Relaxed structures: SnO

Biaxial strain was applied to SnO in the (001) plane. Positive strain is tensile. The atoms and the rest of the lattice relaxed, so that the only stress is the imposed one.

SnO (P4/nmm), +1.2% biaxial strain in the (001) plane, relaxed in PBE+D3(BJ):
{"group": "P4/nmm", "origin": 2, "cell": {"a": 3.883, "c": 4.72}, "sites": [["O", "2a", 0.25, 0.75, 0], ["Sn", "2c", 0.25, 0.25, 0.2421]]}

SnO (P4/nmm), +2.4% biaxial strain in the (001) plane, relaxed in PBE+D3(BJ):
{"group": "P4/nmm", "origin": 2, "cell": {"a": 3.929, "c": 4.676}, "sites": [["O", "2a", 0.25, 0.75, 0], ["Sn", "2c", 0.25, 0.25, 0.2408]]}

SnO (P4/nmm), +3.6% biaxial strain in the (001) plane, relaxed in PBE+D3(BJ):
{"group": "P4/nmm", "origin": 2, "cell": {"a": 3.975, "c": 4.631}, "sites": [["O", "2a", 0.25, 0.75, 0], ["Sn", "2c", 0.25, 0.25, 0.2396]]}

SnO (P4/nmm), +3.6% biaxial strain in the (001) plane, other dimensions held, relaxed in PBE+D3(BJ):
{"group": "P4/nmm", "origin": 2, "cell": {"a": 3.975, "c": 4.758}, "sites": [["O", "2a", 0.25, 0.75, 0], ["Sn", "2c", 0.25, 0.25, 0.2344]]}
